Relaxed structures: AlTe

Sheets with different numbers of layers were taken from layered AlTe, stacked as in the bulk. Each sheet stands free in vacuum, and its atoms and in-plane lattice relaxed.

A sheet of AlTe (C2/m), 1 layer, relaxed in r2SCAN+D3(BJ) (VASP):
12
Lattice="11.9626 -0.014 0 -0.6959 4.0346 0 0 0 18.6947" pbc="T T F"
Te 5.008 2.941 6.521
Te 1.768 0.305 7.358
Te 8.877 1.531 7.509
Al 4.342 0.749 7.898
Al 6.993 3.283 8.259
Al 0.853 2.224 8.995
Al 10.414 1.796 9.7
Al 4.274 0.737 10.436
Al 6.925 3.272 10.797
Te 2.39 2.49 11.186
Te 9.498 3.716 11.336
Te 6.259 1.08 12.174

A sheet of AlTe (C2/m), 1 layer, relaxed in rev-vdW-DF2 (Quantum ESPRESSO):
12
Lattice="11.9992 -0.0142 0 -0.6981 4.0473 0 0 0 18.6947" pbc="T T F"
Te 5.023 2.95 6.492
Te 1.77 0.305 7.334
Te 8.907 1.536 7.49
Al 4.356 0.751 7.893
Al 7.007 3.292 8.257
Al 0.854 2.231 8.995
Al 10.447 1.802 9.7
Al 4.294 0.741 10.438
Al 6.945 3.282 10.802
Te 2.394 2.497 11.205
Te 9.531 3.728 11.361
Te 6.278 1.083 12.203

A sheet of AlTe (C2/m), 2 layers, relaxed in r2SCAN+D3(BJ) (VASP):
24
Lattice="11.9839 -0.0114 0 -0.6963 4.0367 0 0 0 26.3727" pbc="T T F"
Te 5.003 2.941 6.451
Te 1.754 0.303 7.302
Te 8.879 1.531 7.449
Al 4.334 0.748 7.826
Al 6.99 3.284 8.19
Al 0.84 2.223 8.939
Al 10.418 1.797 9.64
Al 4.279 0.738 10.361
Al 6.915 3.271 10.726
Te 2.399 2.492 11.114
Te 9.487 3.715 11.272
Te 6.255 1.079 12.099
Te 0.944 0.163 14.274
Te 9 1.552 15.101
Te 4.104 2.786 15.259
Al 11.572 1.996 15.647
Al 2.92 0.504 16.011
Al 8.069 3.47 16.733
Al 5.663 3.055 17.434
Al 11.497 1.983 18.183
Al 2.865 0.494 18.547
Te 9.608 3.736 18.924
Te 5.445 0.939 19.07
Te 1.5 2.337 19.921

A sheet of AlTe (C2/m), 2 layers, relaxed in rev-vdW-DF2 (Quantum ESPRESSO):
24
Lattice="12.0383 -0.0114 0 -0.6994 4.055 0 0 0 26.3727" pbc="T T F"
Te 5.028 2.955 6.479
Te 1.763 0.304 7.337
Te 8.927 1.54 7.483
Al 4.357 0.752 7.876
Al 7.02 3.299 8.239
Al 0.847 2.234 8.997
Al 10.47 1.806 9.696
Al 4.311 0.744 10.419
Al 6.946 3.286 10.783
Te 2.414 2.504 11.191
Te 9.533 3.732 11.351
Te 6.289 1.085 12.184
Te 0.943 0.163 14.189
Te 9.038 1.559 15.021
Te 4.118 2.798 15.181
Al 11.624 2.005 15.59
Al 2.921 0.504 15.953
Al 8.101 3.485 16.676
Al 5.686 3.069 17.376
Al 11.55 1.992 18.134
Al 2.875 0.496 18.497
Te 9.644 3.751 18.89
Te 5.469 0.943 19.036
Te 1.504 2.347 19.893
